Relaxed structures: Zr2Sn2S3Se5

One point defect at a time was put into Zr2Sn2S3Se5: S-on-Se antisite (site 1 of 5); Zr vacancy (next to 2 S and 4 Se); Sn vacancy (next to 1 S and 5 Se). The perfect cell has 24 atoms. Its lattice was held, and the atoms relaxed.

A neutral S-on-Se antisite (site 1 of 5) in Zr2Sn2S3Se5 (P1), 24-atom cell, relaxed in PBE+D3(BJ):
24
Lattice="-1.6323 -3.74 6.2581 1.6326 -3.74 -6.258 10.7551 1.8695 6.0445" pbc="T T T"
S 1.948 -3.74 -1.739
Zr 6.607 -1.871 -1.635
Se 7.895 -3.741 -0.189
S 4.699 -1.871 0.087
Se 1.283 -5.618 1.391
Se 1.283 -1.863 1.391
Zr 5.787 -3.74 1.486
S 10.415 -1.871 1.485
Zr 5.785 0 1.49
S 6.87 -5.611 2.89
S 6.869 -1.87 2.889
Sn -0.807 -5.619 3.096
Sn -0.807 -1.861 3.096
Se 3.689 -3.741 3.179
Se 3.684 0 3.181
Se 9.435 -3.736 4.536
Se 9.435 -0.005 4.536
Se 0.462 -3.74 4.576
Zr 4.974 -1.87 4.623
Sn 10.704 -5.611 6.009
Sn 10.73 -1.871 6.002
Se 6.26 -3.74 6.069
S 3.067 -1.869 6.345
S 8.796 -1.871 7.742

A neutral Zr vacancy (next to 2 S and 4 Se) in Zr2Sn2S3Se5 (P1), 24-atom cell, relaxed in PBE+D3(BJ):
23
Lattice="-1.6323 -3.74 6.2581 1.6326 -3.74 -6.258 10.7551 1.8695 6.0445" pbc="T T T"
Se 5.926 -3.157 -2.141
Se 2.108 -3.941 -1.816
Se 7.665 -2.638 -0.563
Sn 0.03 -3.954 -0.102
S 4.581 -5.526 0.189
S 4.457 -1.435 0.509
Se 1.293 -5.859 1.363
Zr 5.591 -3.466 1.394
Se 1.277 -2.058 1.358
S 10.38 -2.105 1.387
Sn 11.554 -0.202 2.791
S 6.736 -1.854 3.093
Se 3.681 -3.76 3.247
Se 0.447 -3.939 4.48
Se 9.43 -3.933 4.486
Se 9.436 -0.21 4.476
Zr 4.837 -2.162 4.715
Sn 10.717 1.656 5.937
Se 6.166 -3.909 6.259
S 8.811 -2.095 7.59
Zr 4.136 -3.533 8.028
S 5.673 -1.538 8.238
Sn 9.907 -0.227 9.044

A neutral Sn vacancy (next to 1 S and 5 Se) in Zr2Sn2S3Se5 (P1), 24-atom cell, relaxed in PBE+D3(BJ):
23
Lattice="-1.6323 -3.74 6.2581 1.6326 -3.74 -6.258 10.7551 1.8695 6.0445" pbc="T T T"
Sn 0.748 -5.588 -2.866
Se 2.137 -3.734 -1.469
S 4.752 -1.877 -0.207
Sn -0.065 -3.735 0.315
Se 0.833 -6.085 1.131
Se 0.835 -1.385 1.129
Zr 5.836 -3.745 1.202
S 9.992 -1.868 2.409
S 6.918 -5.629 2.605
S 6.873 -1.86 2.597
Se 3.738 -3.753 2.887
Se 3.676 0.001 2.89
Sn 11.498 -0.013 3.179
Se 0.736 -3.736 4.227
Zr 5.024 -5.605 4.333
Zr 5.017 -1.881 4.334
Se 9.82 -4.192 5.456
Se 9.818 0.461 5.459
Se 6.305 -3.741 5.79
Se 6.316 -0.009 5.775
S 3.109 -1.872 6.058
Zr 4.173 -3.744 7.455
S 8.646 -1.865 8.084
